Relaxed structures: LaTe

Hydrostatic pressure was applied to LaTe. The atoms and the lattice relaxed at each pressure.

LaTe (Fm-3m), at 1.5 GPa, relaxed in PBEsol (our DFT code):
{"group": "Fm-3m", "cell": {"a": 6.342}, "sites": [["La", "4a", 0, 0, 0], ["Te", "4b", 0, 0, 0.5]]}

LaTe (Fm-3m), at 1.5 GPa, relaxed in PBE (VASP):
{"group": "Fm-3m", "cell": {"a": 6.429}, "sites": [["La", "4a", 0, 0, 0], ["Te", "4b", 0, 0, 0.5]]}

LaTe (Fm-3m), at 1.5 GPa, relaxed in r2SCAN (our DFT code):
{"group": "Fm-3m", "cell": {"a": 6.444}, "sites": [["La", "4a", 0, 0, 0], ["Te", "4b", 0, 0, 0.5]]}

LaTe (Fm-3m), at 3 GPa, relaxed in PBEsol (our DFT code):
{"group": "Fm-3m", "cell": {"a": 6.298}, "sites": [["La", "4a", 0, 0, 0], ["Te", "4b", 0, 0, 0.5]]}

LaTe (Fm-3m), at 3 GPa, relaxed in PBE (VASP):
{"group": "Fm-3m", "cell": {"a": 6.379}, "sites": [["La", "4a", 0, 0, 0], ["Te", "4b", 0, 0, 0.5]]}

LaTe (Fm-3m), at 3 GPa, relaxed in r2SCAN (our DFT code):
{"group": "Fm-3m", "cell": {"a": 6.396}, "sites": [["La", "4a", 0, 0, 0], ["Te", "4b", 0, 0, 0.5]]}

LaTe (Fm-3m), at 4.5 GPa, relaxed in PBEsol (our DFT code):
{"group": "Fm-3m", "cell": {"a": 6.258}, "sites": [["La", "4a", 0, 0, 0], ["Te", "4b", 0, 0, 0.5]]}

LaTe (Fm-3m), at 4.5 GPa, relaxed in PBE (VASP):
{"group": "Fm-3m", "cell": {"a": 6.335}, "sites": [["La", "4a", 0, 0, 0], ["Te", "4b", 0, 0, 0.5]]}

LaTe (Fm-3m), at 4.5 GPa, relaxed in r2SCAN (our DFT code):
{"group": "Fm-3m", "cell": {"a": 6.353}, "sites": [["La", "4a", 0, 0, 0], ["Te", "4b", 0, 0, 0.5]]}
